Relaxed structures: BaTiO3

In BaTiO3, every Ba atom was replaced by Ca, Sr or Pb. Each began in the structure of BaTiO3, and the atoms and the lattice relaxed within its symmetry.

PbTiO3 (Amm2), held on the lattice of BaTiO3, relaxed in PBEsol (VASP):
{"group": "Amm2", "cell": {"a": 3.961, "b": 5.684, "c": 5.707}, "sites": [["O", "2a", 0, 0, 0.5311], ["O", "4e", 0.5, 0.2476, 0.7782], ["Pb", "2a", 0, 0, 0.9526], ["Ti", "2b", 0.5, 0, 0.4799]]}
